Relaxed structures: TaNbC2

In TaNbC2, every Ta atom was replaced by Al or V. Each began in the structure of TaNbC2, and the atoms and the lattice relaxed within its symmetry.

TaNbC2 (P-6), relaxed in r2SCAN (VASP):
{"group": "P-6", "cell": {"a": 5.299, "c": 6.012}, "sites": [["C", "3j", 0.0693, 0.334, 0], ["C", "3k", 0.0754, 0.3339, 0.5], ["Nb", "1f", "2/3", "1/3", 0.5], ["Nb", "2g", 0, 0, 0.25], ["Ta", "1e", "2/3", "1/3", 0], ["Ta", "2h", "1/3", "2/3", 0.2499]]}

AlNbC2 (P-6), unstable to distortion according to a learned potential, relaxed in PBE (Quantum ESPRESSO):
{"group": "P-6", "cell": {"a": 5.229, "c": 5.925}, "sites": [["Al", "1e", "2/3", "1/3", 0], ["Al", "2h", "1/3", "2/3", 0.2305], ["C", "3j", 0.0482, 0.3304, 0], ["C", "3k", 0.0697, 0.3392, 0.5], ["Nb", "1f", "2/3", "1/3", 0.5], ["Nb", "2g", 0, 0, 0.248]]}

VNbC2 (P-6), relaxed in r2SCAN (VASP):
{"group": "P-6", "cell": {"a": 5.081, "c": 5.863}, "sites": [["C", "3j", 0.0625, 0.3489, 0], ["C", "3k", 0.1194, 0.349, 0.5], ["Nb", "1f", "2/3", "1/3", 0.5], ["Nb", "2g", 0, 0, 0.2485], ["V", "1e", "2/3", "1/3", 0], ["V", "2h", "1/3", "2/3", 0.2452]]}

VNbC2 (P-6), relaxed in PBE (Quantum ESPRESSO):
{"group": "P-6", "cell": {"a": 5.067, "c": 5.899}, "sites": [["C", "3j", 0.0639, 0.3487, 0], ["C", "3k", 0.1268, 0.3503, 0.5], ["Nb", "1f", "2/3", "1/3", 0.5], ["Nb", "2g", 0, 0, 0.2486], ["V", "1e", "2/3", "1/3", 0], ["V", "2h", "1/3", "2/3", 0.2437]]}

VNbC2 (P-6), held on the lattice of TaNbC2, relaxed in r2SCAN (VASP):
{"group": "P-6", "cell": {"a": 5.299, "c": 6.011}, "sites": [["C", "3j", 0.0549, 0.3461, 0], ["C", "3k", 0.0927, 0.3454, 0.5], ["Nb", "1f", "2/3", "1/3", 0.5], ["Nb", "2g", 0, 0, 0.249], ["V", "1e", "2/3", "1/3", 0], ["V", "2h", "1/3", "2/3", 0.2485]]}

VNbC2 (P-6), held on the lattice of TaNbC2, relaxed in PBE (Quantum ESPRESSO):
{"group": "P-6", "cell": {"a": 5.304, "c": 6.017}, "sites": [["C", "3j", 0.0547, 0.3463, 0], ["C", "3k", 0.092, 0.3456, 0.5], ["Nb", "1f", "2/3", "1/3", 0.5], ["Nb", "2g", 0, 0, 0.2491], ["V", "1e", "2/3", "1/3", 0], ["V", "2h", "1/3", "2/3", 0.248]]}
